Gd6Pd13Zn4 (Im-3m)

The starting structure is that of La6Pd13Zn4 (Im-3m), with La replaced by Gd.

Method
VASP relaxed the atoms and the lattice in PBE+U, with PBE PAW potentials (Zn, Pd, Gd), a 520 eV cutoff, Gaussian smearing of 0.1 eV, U = 6 eV on Gd f and 4×4×4 k-points along the computed cell's own vectors. The spins are collinear and spin–orbit coupling is left out, so no moment has an orbital part. An atom's moment is the part within a sphere round it, so the atoms' moments needn't add up to the cell's. In a test, a search of spin orders like the one below ended with antiparallel spins for three in four known antiferromagnets, and with parallel ones for seven in eight ferromagnets.

Computing times, on virtual CPUs of a shared Intel Xeon server
Method | k-points | Work | Runs | Total CPU time
PBE+U (VASP) | 4×4×4 | 1 cell of 23 atoms, relaxed | 4 | 12 h
A total includes any relaxation, mostly from another method's geometry, and further runs for band edges, spin states, other properties or references, whose cells and meshes can differ.

The PBE+U formation energy is against the pure elements, each relaxed by the same method, and has no fitted corrections. In a test on known compounds, such values lay typically 0.05 eV per atom from measured enthalpies, and over 0.18 in one case of ten. It doesn't show whether the crystal is stable against other compounds.

Results
Net spin moment of the 23-atom cell: PBE+U gives 43.29 μB
Formation energy: PBE+U gives −0.799 eV/atom
Volume: PBE+U gives 19.20 Å³ per atom

In PBE+U the state given has parallel spins, and no gap or one of under 0.1 eV. Its spins started with sizes of 7 μB on Gd. The crystal was first relaxed from a start with parallel spins, and two other patterns of signs were then tried at that geometry. The first state is the one given. The nearest other had antiparallel spins that don't cancel, with a net moment of 28.99 μB for this cell, and lay 3 meV per atom of Gd above it. So small a difference leaves the true order open. The relaxation kept the symmetry of the atoms and their starting spins. Any distortions of under 0.02 Å were then averaged out.

Structure
The crystal is cubic, Im-3m (No. 229), with a = 9.595 Å. These and the sites are of the conventional cell, and the computed one has 23 atoms.

Element | Site | Position | Spin moment in PBE+U (μB)
Zn | 8c | 1/4, 1/4, 1/4 | 0.00
Pd | 24h | 0, 0.3316, 0.3316 | −0.02
Pd | 2a | 0, 0, 0 | 0.00
Gd | 12e | 0, 0, 0.3022 | 6.92